Relaxed structures: Sr2NiCuAs2

One point defect at a time was put into Sr2NiCuAs2: Cu vacancy; Cu-on-As antisite (next to 3 Cu); Cu-on-As antisite (next to 3 Ni). The perfect cell has 24 atoms. Its lattice was held, and the atoms relaxed.

Sr2NiCuAs2 (P-6m2), relaxed in BEEF-vdW (VASP):
{"group": "P-6m2", "cell": {"a": 4.218, "c": 8.878}, "sites": [["As", "1d", "1/3", "2/3", 0.5], ["As", "1e", "2/3", "1/3", 0], ["Cu", "1f", "2/3", "1/3", 0.5], ["Ni", "1c", "1/3", "2/3", 0], ["Sr", "2g", 0, 0, 0.245]]}

A neutral Cu vacancy in Sr2NiCuAs2 (P-6m2), 24-atom cell, relaxed in r2SCAN (our DFT code):
{"group": "P-6m2", "cell": {"a": 8.278, "c": 8.867}, "sites": [["As", "1a", 0, 0, 0], ["As", "1d", "1/3", "2/3", 0.5], ["As", "3j", 0.0015, 0.5007, 0], ["As", "3k", 0.3359, 0.1679, 0.5], ["Cu", "3k", 0.5014, 0.0028, 0.5], ["Ni", "1c", "1/3", "2/3", 0], ["Ni", "3j", 0.3333, 0.1666, 0], ["Sr", "2i", "2/3", "1/3", 0.2476], ["Sr", "6n", 0.1642, 0.3285, 0.2516]]}

A neutral Cu vacancy in Sr2NiCuAs2 (P-6m2), 24-atom cell, relaxed in PBEsol (our DFT code):
{"group": "P-6m2", "cell": {"a": 8.21, "c": 8.764}, "sites": [["As", "1a", 0, 0, 0], ["As", "1d", "1/3", "2/3", 0.5], ["As", "3j", 0.0014, 0.5007, 0], ["As", "3k", 0.3341, 0.167, 0.5], ["Cu", "3k", 0.5013, 0.0026, 0.5], ["Ni", "1c", "1/3", "2/3", 0], ["Ni", "3j", 0.3333, 0.1666, 0], ["Sr", "2i", "2/3", "1/3", 0.2476], ["Sr", "6n", 0.1645, 0.3289, 0.251]]}

A neutral Cu vacancy in Sr2NiCuAs2 (P-6m2), 24-atom cell, relaxed in BEEF-vdW (VASP):
{"group": "P-6m2", "cell": {"a": 8.436, "c": 8.878}, "sites": [["As", "1a", 0, 0, 0], ["As", "1d", "1/3", "2/3", 0.5], ["As", "3j", 0.0011, 0.5006, 0], ["As", "3k", 0.3321, 0.1661, 0.5], ["Cu", "3k", 0.5018, 0.0036, 0.5], ["Ni", "1c", "1/3", "2/3", 0], ["Ni", "3j", 0.3336, 0.1668, 0], ["Sr", "2i", "2/3", "1/3", 0.2493], ["Sr", "6n", 0.1643, 0.3287, 0.251]]}

A neutral Cu-on-As antisite (next to 3 Cu) in Sr2NiCuAs2 (P-6m2), 24-atom cell, relaxed in r2SCAN (our DFT code):
{"group": "P-6m2", "cell": {"a": 8.278, "c": 8.867}, "sites": [["As", "1e", "2/3", "1/3", 0], ["As", "3j", 0.1665, 0.3329, 0], ["As", "3k", 0.5013, 0.0027, 0.5], ["Cu", "1b", 0, 0, 0.5], ["Cu", "1f", "2/3", "1/3", 0.5], ["Cu", "3k", 0.1704, 0.3408, 0.5], ["Ni", "1a", 0, 0, 0], ["Ni", "3j", 0.0001, 0.5001, 0], ["Sr", "2h", "1/3", "2/3", 0.2431], ["Sr", "6n", 0.335, 0.1675, 0.2464]]}

A neutral Cu-on-As antisite (next to 3 Cu) in Sr2NiCuAs2 (P-6m2), 24-atom cell, relaxed in PBEsol (our DFT code):
{"group": "P-6m2", "cell": {"a": 8.21, "c": 8.764}, "sites": [["As", "1e", "2/3", "1/3", 0], ["As", "3j", 0.1665, 0.3331, 0], ["As", "3k", 0.5014, 0.0029, 0.5], ["Cu", "1b", 0, 0, 0.5], ["Cu", "1f", "2/3", "1/3", 0.5], ["Cu", "3k", 0.1706, 0.3413, 0.5], ["Ni", "1a", 0, 0, 0], ["Ni", "3j", 0.5, 0, 0], ["Sr", "2h", "1/3", "2/3", 0.2434], ["Sr", "6n", 0.3348, 0.1674, 0.2468]]}

A neutral Cu-on-As antisite (next to 3 Cu) in Sr2NiCuAs2 (P-6m2), 24-atom cell, relaxed in BEEF-vdW (VASP):
{"group": "P-6m2", "cell": {"a": 8.436, "c": 8.878}, "sites": [["As", "1e", "2/3", "1/3", 0], ["As", "3j", 0.1664, 0.3328, 0], ["As", "3k", 0.5016, 0.0032, 0.5], ["Cu", "1b", 0, 0, 0.5], ["Cu", "1f", "2/3", "1/3", 0.5], ["Cu", "3k", 0.1714, 0.3427, 0.5], ["Ni", "1a", 0, 0, 0], ["Ni", "3j", 0.0003, 0.5002, 0], ["Sr", "2h", "1/3", "2/3", 0.242], ["Sr", "6n", 0.3363, 0.1681, 0.2447]]}

A neutral Cu-on-As antisite (next to 3 Ni) in Sr2NiCuAs2 (P-6m2), 24-atom cell, relaxed in r2SCAN (our DFT code):
{"group": "P-6m2", "cell": {"a": 8.278, "c": 8.867}, "sites": [["As", "1d", "1/3", "2/3", 0.5], ["As", "3j", 0.0032, 0.5016, 0], ["As", "3k", 0.3328, 0.1664, 0.5], ["Cu", "1a", 0, 0, 0], ["Cu", "1b", 0, 0, 0.5], ["Cu", "3k", 0.0004, 0.5002, 0.5], ["Ni", "1c", "1/3", "2/3", 0], ["Ni", "3j", 0.3414, 0.1707, 0], ["Sr", "2i", "2/3", "1/3", 0.2476], ["Sr", "6n", 0.1673, 0.3346, 0.2445]]}

A neutral Cu-on-As antisite (next to 3 Ni) in Sr2NiCuAs2 (P-6m2), 24-atom cell, relaxed in PBEsol (our DFT code):
{"group": "P-6m2", "cell": {"a": 8.21, "c": 8.764}, "sites": [["As", "1d", "1/3", "2/3", 0.5], ["As", "3j", 0.0035, 0.5017, 0], ["As", "3k", 0.3327, 0.1664, 0.5], ["Cu", "1a", 0, 0, 0], ["Cu", "1b", 0, 0, 0.5], ["Cu", "3k", 0.0006, 0.5003, 0.5], ["Ni", "1c", "1/3", "2/3", 0], ["Ni", "3j", 0.3418, 0.1709, 0], ["Sr", "2i", "2/3", "1/3", 0.2463], ["Sr", "6n", 0.1671, 0.3341, 0.2428]]}

A neutral Cu-on-As antisite (next to 3 Ni) in Sr2NiCuAs2 (P-6m2), 24-atom cell, relaxed in BEEF-vdW (VASP):
{"group": "P-6m2", "cell": {"a": 8.436, "c": 8.878}, "sites": [["As", "1d", "1/3", "2/3", 0.5], ["As", "3j", 0.0039, 0.5019, 0], ["As", "3k", 0.3325, 0.1663, 0.5], ["Cu", "1a", 0, 0, 0], ["Cu", "1b", 0, 0, 0.5], ["Cu", "3k", 0.0003, 0.5001, 0.5], ["Ni", "1c", "1/3", "2/3", 0], ["Ni", "3j", 0.3462, 0.1731, 0], ["Sr", "2i", "2/3", "1/3", 0.2475], ["Sr", "6n", 0.1678, 0.3356, 0.2442]]}
